LuInAl2O6 (Cm)

This crystal was derived from ScGaAl2O6 (Cm; itself made from Al2O3 by substitution) by replacing Ga by In, then replacing Sc by Lu.

Method
VASP relaxed the cell in PBEsol, with PBE PAW potentials (O, Al, In_d, Lu_3), a 520 eV cutoff, Gaussian smearing of 0.02 eV. That geometry also served for the hybrid HSE06 (VASP). A copy was also relaxed with the machine-learned potential MACE-MPA-0+D3(BJ).

Computing times, on virtual CPUs of a shared server
Method | k-points | One run
PBEsol (VASP) | 8×4×8 | 4.7 min on 1 CPU
r2SCAN (VASP) | 8×4×8 | 3.6 min on 4 CPUs
HSE06 (VASP) | 4×2×4 | 10 min on 8 CPUs
MACE-MPA-0+D3(BJ) | n/a | under 1 s on 1 CPU
One run is the wall time to compute the 10-atom cell from scratch, at fixed geometry with those k-points, plus any analysis of its bands, orbitals and charges, which differs between methods.

PBEsol (VASP): With the Lu_3 pseudopotential, Lu's bonds to O and F come out up to about 1% shorter than in all-electron runs with the same functional, and volumes up to 4% smaller.

Properties
Band gap (eV): PBEsol gives 3.04, HSE06 gives 4.93
Formation energy (eV/atom): PBEsol gives −2.887, MACE-MPA-0+D3(BJ) gives −3.014
Volume per atom (Å³): PBEsol gives 11.99, MACE-MPA-0+D3(BJ) gives 12.09
Bulk modulus (GPa): MACE-MPA-0+D3(BJ) gives 148

In PBEsol the gap is indirect; the valence edge is mainly O p; the conduction edge is mainly O s and In s.

Stability
At 0 K, MACE-MPA-0+D3(BJ) finds no imaginary vibration in a supercell of 20 atoms.

Structure
data_LuInAl2O6
_symmetry_space_group_name_H-M 'Cm'
_symmetry_Int_Tables_number 8
_cell_length_a 12.86
_cell_length_b 3.2
_cell_length_c 5.933
_cell_angle_alpha 90
_cell_angle_beta 100.95
_cell_angle_gamma 90
loop_
_atom_site_label
_atom_site_fract_x
_atom_site_fract_y
_atom_site_fract_z
O1 0.1517 0 0.0812
O2 0.8472 0 0.9189
O3 0.478 0 0.2496
O4 0.5216 0 0.7454
O5 0.8302 0 0.4246
O6 0.1708 0 0.5786
Al1 0.0896 0 0.7915
Al2 0.9109 0 0.2087
Lu1 0.6511 0 0.3121
In1 0.3489 0 0.6894